Tetragonal NaCa2AlSe4 from first principles

This crystal was built from NaMg2AlSe4 (I-42m) by replacing Mg by Ca.

How was it computed?
PBEsol: plane-wave DFT (VASP), gave the structure
HSE06: hybrid DFT (VASP), at the PBEsol geometry

Computing times, on virtual CPUs of a shared Intel Xeon server
Method | k-points | One run
PBEsol (VASP) | 8×8×8 | 2.7 min on 1 CPU
HSE06 (VASP) | 5×5×5 | 22 min on 16 CPUs
One run is the wall time to compute the 8-atom cell from scratch, at fixed geometry with those k-points, plus any analysis of its bands, orbitals and charges, which differs between methods.

The cell's proportions changed by 29% as it relaxed.

Where are the atoms?
The crystal is tetragonal (I-42m). Its primitive cell in extended XYZ format, in Å:
8
Lattice="-3.5245 3.5245 4.5855 3.5245 -3.5245 4.5855 3.5245 3.5245 -4.5855" pbc="T T T"
Na 0 0 0
Ca 3.525 0 2.293
Ca 0 3.525 2.293
Al 0 0 4.585
Se 1.528 -1.528 3.537
Se 1.996 1.996 1.048
Se -1.528 1.528 3.537
Se 1.528 1.528 5.634

Na has 4 Se at 3.01 Å; Ca has 4 Se at 2.81 Å; Al has 4 Se at 2.40 Å.

What does the calculation predict?
Band gap (eV): PBEsol gives 2.38, HSE06 gives 3.45
Formation energy (eV/atom): PBEsol gives −1.359
Volume per atom (Å³): PBEsol gives 28.48
Highest TO phonon at Γ (cm⁻¹): PBEsol gives 354

In PBEsol the gap is indirect; the valence edge is mainly Se p; the conduction edge is mainly Se s and Na s. Local-orbital vdW-DF in the program SIESTA has no result, as it relaxes the crystal to another structure. The machine-learned potential PET-OMat-S has no result, as it relaxes the crystal to another structure.

What is known of its stability?
At 0 K, PBEsol finds it unstable against strain.